Relaxed structures: Pt5S4Se6

One point defect at a time was put into Pt5S4Se6: Pt vacancy (site 1 of 5); Pt vacancy (site 2 of 5); Pt vacancy (site 4 of 5). The perfect cell has 30 atoms. Its lattice was held, and the atoms relaxed.

Pt5S4Se6 (P1), relaxed in PBE+D3(BJ) (VASP):
30
Lattice="0 7.3794 0 3.0037 0 -7.3834 -7.7038 -1.8449 -6.5433" pbc="T T T"
Se -4.936 -0.001 -12.212
Se -4.936 3.689 -12.212
S -1.899 0.001 -11.408
S -1.899 3.69 -11.408
Pt -2.213 1.845 -9.865
Pt -2.213 5.535 -9.865
S -4.645 1.846 -9.791
S -4.645 5.535 -9.791
Pt -4.949 0 -8.245
Se -2.445 0 -8.205
Pt -4.949 3.69 -8.245
Se -2.445 3.69 -8.205
Pt 2.968 0 -7.362
Pt 2.968 3.689 -7.362
S 0.57 0 -7.257
S 0.57 3.689 -7.257
Se -5.24 1.845 -6.577
Se -5.24 5.535 -6.577
Se -2.278 1.845 -5.793
Se -2.278 5.535 -5.793
Pt 0.245 1.844 -5.734
Pt 0.245 5.534 -5.734
S -0.092 -0.001 -4.211
S -0.092 3.689 -4.211
Pt -2.495 0 -4.108
Pt -2.495 3.69 -4.108
Se -2.71 1.845 -2.421
Se -2.71 5.535 -2.421
Se 0.224 1.844 -1.682
Se 0.224 5.534 -1.682

A neutral Pt vacancy (site 1 of 5) in Pt5S4Se6 (P1), 30-atom cell, relaxed in PBE+D3(BJ) (VASP):
29
Lattice="0 7.3794 0 3.0037 0 -7.3834 -7.7038 -1.8449 -6.5433" pbc="T T T"
Pt -4.709 1.785 -13.873
Se -4.95 3.77 -12.356
Se -4.944 0.116 -12.037
S -1.861 0.018 -11.416
S -1.881 3.715 -11.427
S -4.605 1.827 -9.901
Pt -2.179 1.872 -9.882
Pt -2.202 5.553 -9.877
S -4.635 5.554 -9.83
Pt -4.919 0.025 -8.296
Pt -5.014 3.728 -8.291
Se -2.409 0.03 -8.214
Se -2.504 3.719 -8.218
S 0.505 -0.021 -7.254
S 0.588 3.664 -7.215
Se -5.571 5.631 -6.678
Se -5.215 1.868 -6.629
Se -2.223 1.856 -5.778
Se -2.327 5.541 -5.78
Pt 0.292 1.829 -5.7
Pt 0.246 5.547 -5.745
S -0.071 -0.021 -4.205
Pt -2.469 0.014 -4.095
Pt -2.486 3.706 -4.089
S -0.076 3.732 -4.134
Se -2.662 1.861 -2.399
Se -2.703 5.56 -2.393
Se 0.225 5.321 -1.821
Se 0.294 1.526 -1.386

A neutral Pt vacancy (site 2 of 5) in Pt5S4Se6 (P1), 30-atom cell, relaxed in PBE+D3(BJ) (VASP):
29
Lattice="0 7.3794 0 3.0037 0 -7.3834 -7.7038 -1.8449 -6.5433" pbc="T T T"
Se -4.949 -0.005 -12.266
Se -5.057 3.69 -12.25
S -1.87 -0.004 -11.382
S -1.887 3.697 -11.389
Pt -2.21 1.846 -9.83
S -4.616 1.864 -9.824
S -4.62 5.515 -9.817
Pt -2.196 5.534 -9.847
Pt -4.945 -0.001 -8.282
Pt -4.951 3.689 -8.26
Se -2.452 -0.021 -8.163
Se -2.447 3.708 -8.168
Pt 2.929 -0.014 -7.389
S 0.563 0.148 -7.387
S 0.566 3.56 -7.373
Pt 2.928 3.69 -7.399
Se -5.273 1.843 -6.601
Se -5.232 5.532 -6.589
Se -2.165 5.538 -5.774
Se -2.285 1.849 -5.742
Pt 0.234 1.846 -5.733
Pt -2.467 0.001 -4.074
S -0.108 0.138 -4.094
S -0.104 3.542 -4.088
Pt -2.465 3.7 -4.082
Se -2.693 5.533 -2.403
Se -2.715 1.852 -2.31
Se 0.233 1.832 -1.795
Se 0.217 5.538 -1.698

A neutral Pt vacancy (site 4 of 5) in Pt5S4Se6 (P1), 30-atom cell, relaxed in PBE+D3(BJ) (VASP):
29
Lattice="0 7.3794 0 3.0037 0 -7.3834 -7.7038 -1.8449 -6.5433" pbc="T T T"
Se -4.93 -0.014 -12.164
Se -4.935 3.706 -12.168
S -1.877 0.11 -11.504
S -1.864 3.587 -11.509
Pt -2.206 1.848 -9.894
S -4.637 1.855 -9.767
S -4.774 5.528 -9.78
Pt -4.93 3.715 -8.262
Pt -4.94 -0.006 -8.249
Se -2.452 0.008 -8.214
Se -2.427 3.671 -8.201
Pt 2.969 0.004 -7.336
Pt 2.97 3.688 -7.313
S 0.575 -0.006 -7.244
S 0.577 3.693 -7.244
Se -5.236 5.53 -6.58
Se -5.216 1.865 -6.517
Se -2.265 1.833 -5.9
Se -2.277 5.537 -5.794
Pt 0.254 1.842 -5.729
Pt 0.245 5.533 -5.72
S -0.105 -0.004 -4.198
S -0.108 3.687 -4.208
Pt -2.517 -0.017 -4.109
Pt -2.507 3.692 -4.12
Se -2.711 1.841 -2.457
Se -2.657 5.528 -2.4
Se 0.237 1.856 -1.646
Se 0.164 5.529 -1.648
